H12CrAs4Cl2I (C2/m)

This crystal was derived from H12CrN4Cl2I (C2/m) by replacing N by As.

VASP relaxed the cell in PBEsol, with PBE PAW potentials (H, Cl, Cr_pv, As, I), a 520 eV cutoff, Gaussian smearing of 0.02 eV. That geometry also served for the hybrid PBE0 (VASP). A copy was also relaxed with the machine-learned potential PET-OMat-S.

Computing times, on virtual CPUs of a shared server
Method | k-points | Work | Runs | Total CPU time
PBEsol (VASP) | 3×3×3 or 4×4×3 | 3 cells of 20 atoms, relaxed | 46 | 2.6 h
LAK (VASP) | 3×3×3 or 4×4×3 | 2 cells of 20 atoms, fixed geometry | 19 | 85 min
PBE0 (VASP) | 2×2×2 | 2 cells of 20 atoms, fixed geometry | 2 | 56 min
PET-OMat-S | n/a | 3 cells of 20 atoms, relaxed, some with phonons and elastic constants | 132 | 0.9 min
This crystal was computed as one of a series. A total includes any relaxation, mostly from another method's geometry, and further runs for band edges, spin states, other properties or references, whose cells and meshes can differ.

Spin-orbit coupling is left out of the properties listed below, though the crystal holds I. The formation energy's elemental references include the I2 molecule. The spins were started parallel, and another order may lie lower.

The crystal is monoclinic (C2/m). Its primitive cell in extended XYZ format, in Å:
20
Lattice="5.3592 -4.7389 -0.2242 5.3592 4.7389 -0.2242 -2.5379 0 7.629" pbc="T T T"
H 2.387 -1.858 2.665
H 2.387 1.858 2.665
H 5.794 1.858 4.516
H 5.794 -1.858 4.516
H 7.542 1.273 0.808
H 7.542 -1.273 0.808
H 0.638 -1.273 6.373
H 0.638 1.273 6.373
H 4.148 -2.124 1.162
H 4.148 2.124 1.162
H 4.032 2.124 6.018
H 4.032 -2.124 6.018
As 3.226 -2.971 2.047
As 3.226 2.971 2.047
As 4.954 2.971 5.134
As 4.954 -2.971 5.134
Cl 7.425 0 4.38
Cl 0.755 0 2.8
Cr -1.269 0 3.815
I 5.359 0 -0.224

Property | PBEsol | PBE0 | PET-OMat-S
Band gap (eV) | 1.34 | 3.37 | n/a
Formation energy (eV/atom) | −0.119 | n/a | −0.153
Spin moment per atom (μB) | 0.15 | 0.15 | n/a
Volume per atom (Å³) | 19.11 | n/a | 21.55

In PBEsol the valence edge is mainly Cr d and I p; the conduction edge is mainly Cr d.

At 0 K, PET-OMat-S finds no imaginary vibration at the zone centre.